Relaxed structures: NiSe

In NiSe, every Se atom was replaced by S, Sb or Te. Each began in the structure of NiSe, and the atoms and the lattice relaxed within its symmetry.

NiS (P63/mmc), held on the lattice of NiSe, spin-polarized, relaxed in PBEsol (our DFT code):
{"group": "P6_3/mmc", "cell": {"a": 3.65, "c": 5.101}, "sites": [["Ni", "2a", 0, 0, 0], ["S", "2c", "1/3", "2/3", 0.25]]}

NiS (P63/mmc), held on the lattice of NiSe, spin-polarized, relaxed in PBE (Quantum ESPRESSO):
{"group": "P6_3/mmc", "cell": {"a": 3.703, "c": 5.218}, "sites": [["Ni", "2a", 0, 0, 0], ["S", "2c", "1/3", "2/3", 0.25]]}
